Relaxed structures: Ba2CN2BrI

In Ba2CN2BrI, a fraction x of the I atoms was replaced by Cl. Every composition used one cell of 14 atoms with 2 of these sites, and the atoms and the lattice relaxed.

Ba2CN2BrI (P1), relaxed in HSE06 (VASP):
14
Lattice="5.1409 2.3404 -0.0064 -5.1426 7.0247 0.0046 -0.8011 -4.684 8.6031" pbc="T T T"
Ba 0.02 -0.001 0.148
Ba 0.019 4.682 0.147
N -0.771 2.341 1.41
N -0.772 7.023 1.409
C -1.956 2.341 1.747
C -1.957 7.024 1.746
N 2.002 0 2.075
N 2.001 4.682 2.074
Ba 1.154 2.341 3.497
Ba -3.988 4.683 3.503
Br -0.885 -0.001 4.468
Br -0.886 4.682 4.467
I 1.264 -2.343 7.153
I 1.263 2.34 7.152

Ba2CN2BrI (started in P1), relaxed in PBEsol (Quantum ESPRESSO) (doubtful: it relaxed to a cell whose proportions differ from the given one's by over 8%):
{"group": "Cm", "cell": {"a": 10.433, "b": 4.663, "c": 8.038, "beta": 95.74}, "sites": [["Ba", "2a", 0.0004, 0, 0.002], ["Ba", "2a", 0.1463, 0.5, 0.4062], ["Br", "2a", 0.4568, 0.5, 0.5349], ["C", "2a", 0.3242, 0, 0.2004], ["I", "2a", 0.1903, 0.5, 0.8395], ["N", "2a", 0.2127, 0, 0.2411], ["N", "2a", 0.4358, 0, 0.1593]]}

Ba2CN2BrI (P1), relaxed in r2SCAN (VASP):
14
Lattice="5.2091 2.3564 0.0014 -5.2079 7.0664 -0.0018 -0.8009 -4.7119 8.326" pbc="T T T"
Ba -0.001 0 0.107
Ba -0.001 4.711 0.107
N -0.791 2.356 1.349
N -0.791 7.067 1.349
C -1.982 2.355 1.682
C -1.982 7.067 1.681
N 2.036 0 2.012
N 2.036 4.711 2.012
Ba 1.197 2.356 3.387
Ba -4.012 4.711 3.385
Br -0.881 0 4.347
Br -0.88 4.712 4.347
I 1.292 -2.356 6.96
I 1.293 2.355 6.96

Ba4C2N4Br2ICl (P1), relaxed in PBEsol (Quantum ESPRESSO) (doubtful: it relaxed to a cell whose proportions differ from the given one's by over 8%):
14
Lattice="5.1544 2.2866 -0.0192 -5.2042 6.9706 0.0346 -0.8083 -4.6104 7.6822" pbc="T T T"
N -0.796 2.341 1.188
N -0.843 6.91 1.19
C -2.039 6.93 1.523
C -1.978 2.351 1.559
N 1.969 -0.015 1.821
N 1.992 4.638 1.905
Ba 1.191 2.289 3.113
Ba -4.048 4.656 3.236
Br -0.863 0.002 4.182
Br -0.959 4.609 4.223
Cl 1.187 -2.349 6.532
I 1.332 2.457 6.513
Ba 4.217 -2.292 7.526
Ba -0.666 -0.035 7.555

Ba4C2N4Br2ICl (P1), relaxed in r2SCAN (VASP):
14
Lattice="5.1935 2.3126 -0.0112 -5.2453 7.0535 0.027 -0.8016 -4.6644 7.7936" pbc="T T T"
N -0.815 2.366 1.21
N -0.858 6.996 1.213
C -2.049 7.018 1.545
C -1.994 2.374 1.578
N 2.004 -0.009 1.849
N 2.019 4.687 1.927
Ba 1.206 2.315 3.148
Ba -4.066 4.713 3.26
Br -0.857 -0.008 4.228
Br -0.96 4.675 4.28
I 1.344 2.475 6.602
Cl 1.205 -2.369 6.652
Ba 4.26 -2.317 7.656
Ba -0.669 -0.038 7.684

Ba2CN2BrCl (P1), relaxed in HSE06 (VASP):
14
Lattice="5.0766 2.3078 -0.0366 -5.0772 6.925 0.0341 -0.8382 -4.6184 7.7755" pbc="T T T"
N -0.779 2.308 1.172
N -0.78 6.924 1.171
C -1.952 2.308 1.542
C -1.953 6.924 1.541
N 1.952 -0.001 1.878
N 1.951 4.616 1.877
Ba 1.128 2.308 3.232
Ba -3.949 4.616 3.267
Br -0.899 -0.001 4.294
Br -0.899 4.616 4.292
Cl 1.206 -2.31 6.575
Cl 1.206 2.306 6.573
Ba -0.787 -0.002 7.59
Ba -0.787 4.614 7.589

Ba2CN2BrCl (started in P1), relaxed in PBEsol (Quantum ESPRESSO) (doubtful: it relaxed to a cell whose proportions differ from the given one's by over 8%):
{"group": "Cm", "cell": {"a": 10.134, "b": 4.581, "c": 7.627, "beta": 96.87}, "sites": [["Ba", "2a", 0.0021, 0, 0.9752], ["Ba", "2a", 0.1466, 0.5, 0.4205], ["Br", "2a", 0.4565, 0.5, 0.5475], ["C", "2a", 0.3241, 0, 0.1971], ["Cl", "2a", 0.189, 0.5, 0.8486], ["N", "2a", 0.2116, 0, 0.2454], ["N", "2a", 0.4367, 0, 0.149]]}

Ba2CN2BrCl (P1), relaxed in r2SCAN (VASP):
14
Lattice="5.1038 2.3145 -0.0363 -5.1034 6.9427 0.0354 -0.844 -4.6294 7.6746" pbc="T T T"
N -0.785 2.314 1.152
N -0.785 6.943 1.151
C -1.963 2.314 1.523
C -1.962 6.943 1.522
N 1.964 0 1.861
N 1.964 4.628 1.86
Ba 1.146 2.314 3.2
Ba -3.958 4.628 3.236
Br -0.902 0 4.208
Br -0.902 4.629 4.208
Cl 1.212 -2.316 6.509
Cl 1.212 2.313 6.509
Ba -0.806 -0.001 7.492
Ba -0.806 4.628 7.491
